Computed properties of BaAg3Si (R3m)

BaAg3Si was modelled from BaAu3Si (R3m) by replacing Au by Ag.

How was it computed?
r2SCAN: meta-GGA DFT (our DFT code), gave the structure
HSE06: hybrid DFT (our DFT code), relaxed for itself
PBEsol: plane-wave DFT (our DFT code), relaxed for itself
PET-MAD-S 1.6: machine-learned potential, relaxed for itself

Computing times, on virtual CPUs of a shared AMD EPYC server
Method | k-points | One run
r2SCAN (our DFT code) | 8×8×8 | 83 s on 1 CPU
r2SCAN (VASP) | 8×8×8 | not given
PBEsol (our DFT code) | 8×8×8 | 52 s on 1 CPU
r2SCAN+SOC (our DFT code) | 8×8×8 | 1.7 min on 1 CPU
HSE12s (our DFT code) | 7×7×7 | 63 s on 4 CPUs
HSE06 (our DFT code) | 7×7×7 | 56 s on 4 CPUs
PET-MAD-S 1.6 | n/a | under 1 s on 1 CPU
One run is the wall time to compute the 5-atom cell from scratch, at fixed geometry with those k-points, plus any analysis of its bands, orbitals and charges, which differs between methods.

A machine-learned potential finds that this structure, once disturbed, distorts and gains at least 38 meV per atom. HSE06 tends to make a metal's bands too wide and its moments too large, so a GGA is often nearer to measurement. The density of states is a broadened average over interpolated bands, and can be 20% or more from the value at the Fermi level itself.

Where are the atoms?
The crystal is trigonal (R3m). Its primitive cell in JSON:
{"lattice_angstrom": [[3.4494, 1.9915, 2.8949], [-3.4494, 1.9915, 2.8949], [0.0, -3.983, 2.8949]], "species": ["Si", "Ba", "Ag", "Ag", "Ag"], "fractional": [[0.5947, 0.5947, 0.5947], [0.9957, 0.9957, 0.9957], [0.4965, 0.0854, 0.4965], [0.4965, 0.4965, 0.0854], [0.0854, 0.4965, 0.4965]]}

What does the calculation predict?
Property | r2SCAN | HSE06 | PBEsol | PET-MAD-S 1.6
Formation energy (eV/atom) | −0.178 | −0.175 | −0.185 | −0.185
Volume per atom (Å³) | 23.86 | 24.22 | 22.98 | 23.92
Density of states at E_F (states/eV per atom) | 0.34 | 0.32 | 0.35 | n/a
Highest phonon at Γ (cm⁻¹) | n/a | 277 | 296 | 287

It has no band gap in r2SCAN. It has none in HSE12s or HSE06 either.

What is known of its stability?
At 0 K, PBEsol finds it unstable, with imaginary vibration at the zone centre (down to 26i cm⁻¹).